Computed properties of AuZn2Sn (P4/mmm)

This crystal was built from AuZn2Ga (P4/mmm) by replacing Ga by Ag, then replacing Ag by Sn.

Method
VASP relaxed the cell in PBEsol, with PBE PAW potentials (Zn, Sn_d, Au), a 450 eV cutoff, Gaussian smearing of 0.1 eV. That geometry also served for the hybrid HSE06 (VASP). A copy was also relaxed with the machine-learned potential PET-MAD-S 1.6 and r2SCAN (GPAW).

Computing times, on virtual CPUs of a shared Intel Xeon server
Method | k-points | One run
PBEsol (VASP) | 12×12×6 | not given
r2SCAN (GPAW) | 12×12×6 | 4.4 min on 8 CPUs
HSE06 (VASP) | 10×10×6 | not given
RPA@r2SCAN (VASP) | n/a | not given
PET-MAD-S 1.6 | n/a | under 1 s on 1 CPU
One run is the wall time to compute the 4-atom cell from scratch, at fixed geometry with those k-points, plus any analysis of its bands, orbitals and charges, which differs between methods. HSE06 (VASP) takes its exact exchange from every second k-point along each axis. The RPA's time for a cell covers about twenty starts of its program, on the primitive cell and several k-meshes, which count as one run.

A machine-learned potential finds that this structure, once disturbed, distorts and gains at least 41 meV per atom. The Fermi velocity is from interpolated bands, which at times puts it 10 to 20% too low. HSE06 tends to make a metal's bands too wide and its moments too large, so a GGA is often nearer to measurement. The density of states is a broadened average over interpolated bands, and can be 20% or more from the value at the Fermi level itself.

Structure
The crystal is tetragonal (P4/mmm). Its primitive cell in POSCAR format:
AuZn2Sn
1.0
3.168 0 0
0 3.168 0
0 0 7.2679
Zn Sn Au
2 1 1
Direct
0.5 0.5 0.2073
0.5 0.5 0.7927
0 0 0.5
0 0 0

Stability
At 0 K, PBEsol finds it unstable, with imaginary vibration at the zone centre (down to 28i cm⁻¹). The RPA's numerical error is about 5 meV per atom in a crystal with a clear gap and 15 in one without, or at times three times that, so it doesn't resolve smaller differences. In RPA@r2SCAN (VASP), at the PBEsol geometry and so with some strain energy, this crystal's formation energy from the elements is 0.010 eV/atom.

Properties
Property | Method and value
Formation energy (eV/atom) | PBEsol gives −0.006, PET-MAD-S 1.6 gives 0.044
Volume per atom (Å³) | PBEsol gives 18.24, PET-MAD-S 1.6 gives 18.62, r2SCAN gives 18.65
Density of states at E_F (states/eV per atom) | PBEsol gives 0.37, HSE06 gives 0.29, r2SCAN gives 0.37
Highest phonon at Γ (cm⁻¹) | PBEsol gives 136, PET-MAD-S 1.6 gives 128
Mean Fermi velocity (10⁵ m/s) | PBEsol gives 11.6, HSE06 gives 13.5, r2SCAN gives 11.9

It has no band gap in PBEsol. It has none in HSE06 either. TM in the program VASP has no result, as its relaxation didn't settle in 14 steps.